Relaxed structures: Cd4S2SeTe

One point defect at a time was put into Cd4S2SeTe: Te-on-Cd antisite (next to 1 S, 1 Se and 2 Te); Se-on-Te antisite; Cd-on-Te antisite. The perfect cell has 32 atoms. Its lattice was held, and the atoms relaxed.

Cd4S2SeTe (Pm), relaxed in r2SCAN (VASP):
{"group": "Pm", "cell": {"a": 7.067, "b": 4.327, "c": 7.483, "beta": 90.02}, "sites": [["Cd", "1a", 0.5194, 0, 0.4867], ["Cd", "1a", 0.9695, 0, 0.8324], ["Cd", "1b", 0.5184, 0.5, 0.0141], ["Cd", "1b", 0.995, 0.5, 0.3335], ["S", "1a", 0.8807, 0, 0.4945], ["S", "1b", 0.878, 0.5, 0.0044], ["Se", "1b", 0.374, 0.5, 0.3369], ["Te", "1a", 0.369, 0, 0.8308]]}

A neutral Te-on-Cd antisite (next to 1 S, 1 Se and 2 Te) in Cd4S2SeTe (Pm), 32-atom cell, relaxed in r2SCAN (VASP):
32
Lattice="-7.0661 0 7.4814 7.0687 0 7.4838 -7.0674 8.6539 -0.0012" pbc="T T T"
Te -4.371 4.428 1.294
Cd -7.318 8.652 1.275
S -0.822 0.029 3.824
S -0.822 4.298 3.824
Cd -3.387 0.029 3.91
Cd -3.387 4.298 3.91
Se -4.78 2.163 4.717
Se 2.692 2.163 4.945
Cd 0.044 2.163 5.047
Cd -7.124 6.511 5.05
Se -4.45 6.488 4.956
Te -2.798 2.163 6.645
Cd 3.538 2.163 7.425
Cd -3.418 6.363 7.383
Cd -10.486 6.618 7.382
S -8.046 2.163 7.519
S -7.937 6.518 7.501
S -0.87 6.463 7.502
S -0.427 2.163 7.708
Te -4.481 0.226 8.594
Te -4.481 4.101 8.594
Cd -7.317 4.329 8.758
Te -4.37 8.553 8.777
Cd -0.105 4.441 8.912
Cd -7.172 8.539 8.911
Cd -3.504 4.359 11.203
Cd -10.571 8.622 11.202
S -0.95 4.392 11.332
S -8.017 8.589 11.331
Se -4.448 6.492 12.439
Cd -0.35 2.163 12.525
Cd -7.123 6.469 12.532

A neutral Te-on-Cd antisite (next to 1 S, 1 Se and 2 Te) in Cd4S2SeTe (Pm), 32-atom cell, relaxed in PBEsol (VASP):
32
Lattice="-7.0098 0 7.4134 7.011 0 7.4145 -7.0104 8.5726 -0.0005" pbc="T T T"
Te -4.333 4.386 1.296
Cd -7.257 8.566 1.267
S -0.807 0.032 3.793
S -0.807 4.255 3.793
Cd -3.348 0.032 3.891
Cd -3.348 4.255 3.891
Se -4.758 2.143 4.667
Se 2.67 2.143 4.889
Se -4.417 6.433 4.907
Cd 0.042 2.143 5.016
Cd -7.071 6.451 5.007
Te -2.774 2.143 6.567
Cd -3.396 6.3 7.32
Cd -10.406 6.559 7.319
Cd 3.502 2.143 7.354
S -0.867 6.4 7.436
S -7.877 6.459 7.436
S -7.99 2.143 7.463
S -0.405 2.143 7.64
Te -4.444 0.259 8.486
Te -4.444 4.028 8.486
Cd -7.256 4.293 8.681
Te -4.332 8.473 8.71
Cd -0.1 4.401 8.835
Cd -7.111 8.458 8.835
Cd -3.477 4.317 11.077
Cd -10.488 8.542 11.076
S -0.946 4.35 11.231
S -7.956 8.509 11.23
Se -4.416 6.426 12.321
Cd -0.369 2.143 12.421
Cd -7.07 6.408 12.421

A neutral Se-on-Te antisite in Cd4S2SeTe (Pm), 32-atom cell, relaxed in r2SCAN (VASP):
32
Lattice="-7.0661 0 7.4814 7.0687 0 7.4838 -7.0674 8.6539 -0.0012" pbc="T T T"
Cd -0.079 0 1.25
Te -4.452 4.327 1.26
Cd -3.358 0 3.817
S -0.799 0 3.762
S -0.853 4.327 3.786
Cd -3.415 4.297 3.86
Se 2.645 2.155 4.942
Se -4.423 6.499 4.941
Se -4.423 2.126 4.997
Cd -0.041 2.167 5.006
Cd -7.109 6.487 5.004
Cd 3.702 2.162 7.356
Cd -3.365 6.492 7.354
Cd -3.47 2.07 7.453
S -0.908 2.148 7.459
S -7.885 2.15 7.454
S -7.976 6.506 7.458
S -0.818 6.504 7.455
Cd -10.537 6.584 7.452
Cd -0.195 0 8.732
Te 2.628 0 8.733
Cd -7.285 4.343 8.735
Te -4.45 4.327 8.743
Cd -0.217 4.31 8.736
Se -4.453 0 8.752
Cd -3.461 0 11.21
S -0.89 0 11.238
S -0.852 4.327 11.269
Cd -3.414 4.357 11.343
Cd -0.042 2.15 12.452
Cd -7.11 6.504 12.45
Se -4.421 6.528 12.479

A neutral Se-on-Te antisite in Cd4S2SeTe (Pm), 32-atom cell, relaxed in PBEsol (VASP):
32
Lattice="-7.0098 0 7.4134 7.011 0 7.4145 -7.0104 8.5726 -0.0005" pbc="T T T"
Cd -0.08 0 1.24
Te -4.42 4.283 1.249
S -0.791 0 3.728
Cd -3.326 0 3.781
Cd -3.384 4.257 3.822
S -0.845 4.286 3.751
Se -4.39 2.106 4.949
Se 2.62 2.135 4.896
Se -4.39 6.437 4.895
Cd -0.044 2.147 4.961
Cd -7.054 6.425 4.961
Cd 3.676 2.14 7.288
Cd -3.335 6.432 7.288
S -7.821 2.131 7.387
Cd -3.441 2.053 7.385
S -0.902 2.128 7.392
S -7.913 6.444 7.391
S -0.81 6.442 7.388
Cd -10.451 6.519 7.384
Se -4.421 0 8.672
Cd -0.194 0 8.652
Te 2.603 0 8.653
Cd -7.227 4.303 8.656
Te -4.419 4.29 8.663
Cd -0.217 4.269 8.656
Cd -3.428 0 11.107
S -0.882 0 11.135
Cd -3.383 4.316 11.236
S -0.845 4.287 11.164
Cd -0.045 2.13 12.337
Cd -7.056 6.443 12.337
Se -4.389 6.467 12.363

A neutral Cd-on-Te antisite in Cd4S2SeTe (Pm), 32-atom cell, relaxed in r2SCAN (VASP):
32
Lattice="-7.0661 0 7.4814 7.0687 0 7.4838 -7.0674 8.6539 -0.0012" pbc="T T T"
Te -4.353 4.786 1.126
Cd -0.52 0 1.41
Cd -3.393 4.269 3.701
S -0.829 4.304 3.754
S -1.075 0 3.967
Cd 3.802 0 4.222
Se 2.63 2.206 4.898
Se -4.437 6.448 4.897
Cd -0.068 2.145 4.98
Se -4.446 2.211 4.999
Cd -7.135 6.509 4.979
Cd -3.131 1.456 7.274
Cd -10.199 7.198 7.273
S -8.031 2.163 7.435
Cd 3.56 2.424 7.378
Cd -3.507 6.23 7.377
S -0.963 6.491 7.436
S -0.68 2.212 7.486
S -7.747 6.442 7.485
Te 2.739 0 8.613
Te -4.352 3.868 8.609
Cd -0.072 0 8.701
Cd -7.171 4.239 8.73
Cd -0.104 4.415 8.731
Cd -4.889 0 9.039
S -0.807 0 11.239
S -0.828 4.35 11.237
Cd -3.392 4.384 11.183
Cd 3.425 0 11.305
Cd -0.053 2.204 12.495
Se -4.444 6.443 12.482
Cd -7.12 6.45 12.494

A neutral Cd-on-Te antisite in Cd4S2SeTe (Pm), 32-atom cell, relaxed in PBEsol (VASP):
32
Lattice="-7.0098 0 7.4134 7.011 0 7.4145 -7.0104 8.5726 -0.0005" pbc="T T T"
Te -4.315 4.75 1.106
Cd -0.549 0 1.38
Cd -3.362 4.224 3.658
S -0.821 4.264 3.722
S -1.061 0 3.913
Cd 3.765 0 4.144
Se 2.605 2.191 4.844
Se -4.406 6.381 4.843
Cd -0.07 2.122 4.937
Cd -7.081 6.45 4.937
Se -4.411 2.197 4.967
Cd -3.109 1.434 7.221
Cd -10.119 7.138 7.22
Cd 3.532 2.398 7.303
Cd -3.478 6.175 7.302
S -7.962 2.144 7.371
S -0.675 2.191 7.422
S -7.685 6.381 7.422
S -0.951 6.429 7.371
Te 2.724 0 8.539
Te -4.314 3.823 8.52
Cd -0.069 0 8.622
Cd -7.106 4.201 8.657
Cd -0.095 4.372 8.658
Cd -4.862 0 8.996
S -0.795 0 11.136
Cd -3.362 4.348 11.072
S -0.82 4.309 11.135
Cd 3.398 0 11.216
Cd -0.055 2.179 12.378
Cd -7.066 6.393 12.377
Se -4.41 6.376 12.381
